Computed properties of La2Au3Zn (Pmm2)

This crystal was built from La2Au3Cu (Pmm2) by replacing Cu by Zn.

Method
r2SCAN: meta-GGA DFT, gave the structure
PBEsol: plane-wave DFT, relaxed for itself

Computing times, on virtual CPUs of a shared AMD EPYC server
Method | k-points | One run
r2SCAN | 9×8×4 | 1.8 min on 1 CPU
PBEsol | 9×8×4 | 53 s on 1 CPU
HSE06 | 7×7×3 | 1.9 min on 2 CPUs
One run is the wall time to compute the 6-atom cell from scratch, at fixed geometry with those k-points, plus any analysis of its bands, orbitals and charges, which differs between methods.

The plasma energy is the unscreened one, from the bands' slopes on the Fermi surface, which was sampled on a fine grid of its own, and not on the k-mesh. It is not the plasmon's energy, which is shifted by transitions between bands. Among metals that have been measured, Drude fits to optical data mostly come within 10% of such values for simple and noble metals. They are up to about 40% lower for transition metals and their compounds, and lower still for strongly correlated ones. The mean over directions is a root mean square. Spin-orbit coupling can matter with Au: in tests on metals with 5d elements, it lowered the plasma energy by 5% typically and 17% at most. The product ρλ of resistivity and mean free path follows from the Fermi surface alone, which was sampled on a fine grid of its own, and not on the k-mesh. It assumes one mean free path λ for all electrons, and gives neither ρ nor λ by itself. The smaller it is, the less resistivity a thin film's or wire's surfaces add. As a guide to real films it is rough: among metals that have been measured, fits to resistivity against thickness match it for some, and are larger for most, at times tenfold. The mean over directions is a harmonic one. Spin-orbit coupling can matter with Au: in tests on W and Pt, it raised ρλ by 10 to 25%.

Structure
The crystal is orthorhombic (Pmm2). Its primitive cell in extended XYZ format, in Å:
6
Lattice="3.7954 0 0 0 4.6472 0 0 0 8.1242" pbc="T T T"
Zn 1.898 0 2.631
La 0 0 8.052
La 0 2.324 4.092
Au 1.898 0 5.237
Au 1.898 2.324 1.479
Au 1.898 2.324 6.808

Stability
At 0 K, PBEsol finds an imaginary vibration in a supercell of 144 atoms, which may only come from too few k-points.

Properties
Method | Formation energy (eV/atom) | Volume per atom (Å³) | Drude plasma energy (mean over directions), in eV | Resistivity times mean free path, ρλ (mean over directions), in 10⁻¹⁶ Ω m²
r2SCAN | −0.826 | 23.88 | 4.20 | 15.3
PBEsol | −0.731 | 22.87 | 4.23 | 14.9

It has no band gap in r2SCAN. It has none in HSE06 either.